Trigonal CaMg2Tb2Mn13 from first principles

The starting structure is that of Ca3Mg2Ni13 (R-3m), with the Ca on one of its sites replaced by Tb, and Ni replaced by Mn.

Method
VASP relaxed the atoms and the lattice in PBE, with PBE PAW potentials (Mg, Ca_pv, Mn_pv, Tb_3), a 520 eV cutoff, Gaussian smearing of 0.1 eV and 6×6×6 k-points along the computed cell's own vectors. The spins are collinear and spin–orbit coupling is left out, so no moment has an orbital part. An atom's moment is the part within a sphere round it, so the atoms' moments needn't add up to the cell's. In a test, such moments on V to Ni lay typically 0.2 to 0.4 μB from measured ordered moments. In a test, a search of spin orders like the one below ended with antiparallel spins for three in four known antiferromagnets, and with parallel ones for seven in eight ferromagnets.

Computing times, on virtual CPUs of a shared Intel Xeon server
Method | k-points | Work | Runs | Total CPU time
PBE (VASP) | 6×6×6 | 1 cell of 18 atoms, relaxed | 7 | 50 h
A total includes any relaxation, mostly from another method's geometry, and further runs for band edges, spin states, other properties or references, whose cells and meshes can differ.

The 4f electrons of Tb are frozen in the core, as in Tb³⁺, so no computed moment includes theirs. By Hund's rules the free ion has 9 μB, from spin and orbit together, and a crystal's field can lower that. The PBE formation energy is against the pure elements, each relaxed by the same method, and has no fitted corrections. In a test on known compounds, such values lay typically 0.05 eV per atom from measured enthalpies, and over 0.18 in one case of ten.

Structure
The crystal is trigonal, R-3m (No. 166, hexagonal axes), with a = 5.228 Å, c = 35.542 Å. These and the sites are of the conventional cell, and the computed one has 18 atoms.

Element | Site | Position | Spin moment in PBE, without the 4f electrons of Tb (μB)
Mg | 6c | 0, 0, 0.4071 | −0.03
Ca | 3b | 0, 0, 1/2 | −0.01
Mn | 6c | 0, 0, 0.1662 | −2.54
Mn | 18h | 0.3356, 0.1678, 0.1122 | 2.22
Mn | 6c | 0, 0, 0.2772 | −2.28
Mn | 9e | 0, 1/2, 0 | 2.36
Tb | 6c | 0, 0, 0.0438 | −0.18

Results
Net spin moment of the 18-atom cell, without the 4f electrons of Tb: PBE gives 10.63 μB
Formation energy: PBE gives 0.183 eV/atom
Volume: PBE gives 15.58 Å³ per atom

In PBE the state given has antiparallel spins that don't cancel, and no gap or one of under 0.1 eV. Its spins started with sizes of 4 μB on Mn. The crystal was first relaxed from a start with parallel spins, and two other patterns of signs were then tried at that geometry. The first state is the one given. The nearest other had antiparallel spins that don't cancel, with a net moment of 6.26 μB for this cell, and lay within 1 meV per atom of Mn of it, above or below. So small a difference leaves the true order open. The relaxation kept the symmetry of the atoms and their starting spins. Any distortions of under 0.02 Å were then averaged out.

As the formation energy is positive, the crystal is unstable against its elements in this method.